Relaxed structures: ScGaO3

A uniaxial stress strained ScGaO3 along [0001]. Positive strain is tensile. The atoms and the rest of the lattice relaxed, so that the only stress is the imposed one.

ScGaO3 (R3c), -1% uniaxial strain along [0001], relaxed in PBEsol (VASP):
{"group": "R3c", "cell": {"a": 5.186, "c": 13.6}, "sites": [["Ga", "6a", 0, 0, 0.3552], ["O", "18b", 0.0468, 0.3554, 0.4182], ["Sc", "6a", 0, 0, 0.1402]]}

ScGaO3 (R3c), -2% uniaxial strain along [0001], relaxed in PBEsol (VASP):
{"group": "R3c", "cell": {"a": 5.198, "c": 13.463}, "sites": [["Ga", "6a", 0, 0, 0.3555], ["O", "18b", 0.0475, 0.3556, 0.4184], ["Sc", "6a", 0, 0, 0.1393]]}

ScGaO3 (R3c), -3% uniaxial strain along [0001], relaxed in PBEsol (VASP):
{"group": "R3c", "cell": {"a": 5.211, "c": 13.325}, "sites": [["Ga", "6a", 0, 0, 0.3558], ["O", "18b", 0.0482, 0.3557, 0.4186], ["Sc", "6a", 0, 0, 0.1384]]}

ScGaO3 (R3c), -3% uniaxial strain along [0001], other dimensions held, relaxed in PBEsol (VASP):
{"group": "R3c", "cell": {"a": 5.174, "c": 13.325}, "sites": [["Ga", "6a", 0, 0, 0.1446], ["O", "18b", 0.0222, 0.3818, 0.9145], ["Sc", "6a", 0, 0, 0.3617]]}
